Relaxed structures: Cs2Ni3Te4

Films of Cs2Ni3Te4 with (110) faces were cut to different thicknesses. Each has the bulk's composition, and bare surfaces. Indices refer to the conventional cell of the ordered crystal (Fmmm). The in-plane lattice was held at the bulk's, and all atoms relaxed.

Cs2Ni3Te4 (Fmmm), relaxed in PBEsol (VASP):
{"group": "Fmmm", "cell": {"a": 6.563, "b": 11.304, "c": 14.658}, "sites": [["Cs", "8i", 0, 0, 0.3532], ["Ni", "4a", 0, 0, 0], ["Ni", "8e", 0.25, 0.25, 0], ["Te", "16m", 0, 0.167, 0.1101]]}

The (110) surface of Cs2Ni3Te4 (Fmmm), 5.7 Å film, relaxed in r2SCAN (VASP):
18
Lattice="15.151 0 0 0 6.6196 0 0 0 17.7334" pbc="T T F"
Cs 2.773 0.85 6.699
Cs 12.378 0.85 6.699
Ni 0 4.16 7.236
Te 6.16 4.157 7.408
Te 8.991 4.157 7.408
Ni 7.575 2.464 8.517
Te 1.946 4.16 8.494
Te 13.205 4.16 8.494
Ni 7.575 5.85 8.517
Te 5.629 0.847 9.24
Te 9.522 0.847 9.24
Ni 0 2.543 9.216
Ni 0 5.777 9.216
Te 1.415 0.85 10.325
Te 13.736 0.85 10.325
Ni 7.575 0.847 10.497
Cs 4.802 4.157 11.035
Cs 10.349 4.157 11.035

The (110) surface of Cs2Ni3Te4 (Fmmm), 5.7 Å film, relaxed in PBEsol (VASP):
18
Lattice="14.6592 0 0 0 6.5355 0 0 0 17.7334" pbc="T T F"
Cs 2.597 0.84 6.698
Cs 12.062 0.84 6.698
Ni 0 4.107 7.238
Te 5.906 4.104 7.448
Te 8.754 4.104 7.448
Ni 7.33 2.429 8.542
Te 1.938 4.107 8.519
Te 12.721 4.107 8.519
Ni 7.33 5.78 8.542
Te 5.391 0.836 9.215
Te 9.268 0.836 9.215
Ni 0 2.515 9.191
Ni 0 5.699 9.191
Te 1.424 0.839 10.286
Te 13.235 0.839 10.286
Ni 7.33 0.836 10.495
Cs 4.733 4.104 11.035
Cs 9.927 4.104 11.035

The (110) surface of Cs2Ni3Te4 (Fmmm), 8.5 Å film, relaxed in r2SCAN (VASP):
27
Lattice="15.151 0 0 0 6.6196 0 0 0 20.5712" pbc="T T F"
Te 5.98 3.354 6.58
Te 9.171 3.354 6.58
Cs 2.505 1.586 7.282
Cs 12.646 1.586 7.282
Ni 7.575 1.729 7.576
Ni 7.575 4.973 7.564
Ni 0 4.993 8.239
Te 5.931 0.032 8.387
Te 9.22 0.032 8.387
Te 1.893 4.988 9.561
Te 13.258 4.988 9.561
Ni 0 0.028 10.286
Ni 7.575 0.028 10.286
Ni 0 3.338 10.286
Cs 5.357 3.338 10.286
Cs 9.794 3.338 10.286
Te 1.893 1.688 11.01
Te 13.258 1.688 11.01
Te 5.931 0.025 12.184
Te 9.22 0.025 12.184
Ni 0 1.683 12.332
Ni 7.575 1.703 13.007
Ni 7.575 4.947 12.996
Cs 2.505 5.09 13.289
Cs 12.646 5.09 13.289
Te 5.98 3.323 13.992
Te 9.171 3.323 13.992

The (110) surface of Cs2Ni3Te4 (Fmmm), 8.5 Å film, relaxed in PBEsol (VASP):
27
Lattice="14.6592 0 0 0 6.5355 0 0 0 20.5712" pbc="T T F"
Te 5.765 3.307 6.618
Te 8.895 3.307 6.618
Cs 2.345 1.588 7.326
Cs 12.315 1.588 7.326
Ni 7.33 1.705 7.649
Ni 7.33 4.905 7.637
Ni 0 4.934 8.242
Te 5.68 0.026 8.421
Te 8.979 0.026 8.421
Te 1.883 4.929 9.579
Te 12.776 4.929 9.579
Ni 0 0.028 10.286
Ni 7.33 0.028 10.286
Ni 0 3.296 10.286
Cs 5.226 3.296 10.286
Cs 9.433 3.296 10.286
Te 1.883 1.662 10.993
Te 12.776 1.662 10.993
Te 5.68 0.03 12.15
Te 8.979 0.03 12.15
Ni 0 1.657 12.33
Ni 7.33 1.686 12.934
Ni 7.33 4.887 12.922
Cs 2.345 5.003 13.245
Cs 12.315 5.003 13.245
Te 5.765 3.284 13.953
Te 8.895 3.284 13.953

The (110) surface of Cs2Ni3Te4 (Fmmm), 11.4 Å film, relaxed in r2SCAN (VASP):
36
Lattice="15.151 0 0 0 6.6196 0 0 0 23.409" pbc="T T F"
Te 6.159 3.561 6.72
Te 8.992 3.561 6.72
Cs 2.586 1.4 7.092
Cs 12.565 1.4 7.092
Ni 0 4.75 7.669
Ni 7.575 1.877 7.876
Ni 7.575 5.239 7.863
Te 5.935 0.237 8.773
Te 9.216 0.237 8.773
Te 1.902 4.747 8.988
Te 13.249 4.747 8.988
Ni 0 3.109 9.764
Ni 0 6.414 9.767
Cs 5.366 3.517 10.606
Cs 9.785 3.517 10.606
Ni 7.575 0.249 10.698
Te 1.592 1.46 10.775
Te 13.558 1.46 10.775
Te 5.983 0.266 12.634
Te 9.168 0.266 12.634
Ni 0 1.476 12.711
Cs 2.209 4.828 12.803
Cs 12.942 4.828 12.803
Ni 7.575 1.931 13.642
Ni 7.575 5.236 13.645
Te 5.674 3.598 14.421
Te 9.477 3.598 14.421
Te 1.641 1.489 14.636
Te 13.51 1.489 14.636
Ni 0 3.106 15.546
Ni 0 6.468 15.533
Ni 7.575 3.595 15.74
Cs 4.989 0.326 16.317
Cs 10.162 0.326 16.317
Te 1.417 4.784 16.689
Te 13.734 4.784 16.689

The (110) surface of Cs2Ni3Te4 (Fmmm), 11.4 Å film, relaxed in PBEsol (VASP):
36
Lattice="14.6592 0 0 0 6.5355 0 0 0 23.409" pbc="T T F"
Te 5.896 3.488 6.84
Te 8.763 3.488 6.84
Cs 2.475 1.425 7.128
Cs 12.184 1.425 7.128
Ni 0 4.742 7.712
Ni 7.33 1.831 7.972
Ni 7.33 5.134 7.964
Te 5.687 0.202 8.839
Te 8.972 0.202 8.839
Te 1.894 4.728 9.04
Te 12.765 4.728 9.04
Ni 0 3.12 9.782
Ni 0 6.363 9.784
Cs 5.218 3.439 10.637
Cs 9.441 3.439 10.637
Ni 7.33 0.21 10.732
Te 1.589 1.479 10.768
Te 13.07 1.479 10.768
Te 5.74 0.225 12.64
Te 8.919 0.225 12.64
Ni 0 1.494 12.677
Cs 2.111 4.8 12.772
Cs 12.548 4.8 12.772
Ni 7.33 1.876 13.625
Ni 7.33 5.119 13.627
Te 5.435 3.511 14.369
Te 9.224 3.511 14.369
Te 1.643 1.502 14.57
Te 13.017 1.502 14.57
Ni 0 3.105 15.445
Ni 0 6.408 15.437
Ni 7.33 3.497 15.697
Cs 4.854 0.278 16.281
Cs 9.805 0.278 16.281
Te 1.433 4.751 16.569
Te 13.226 4.751 16.569
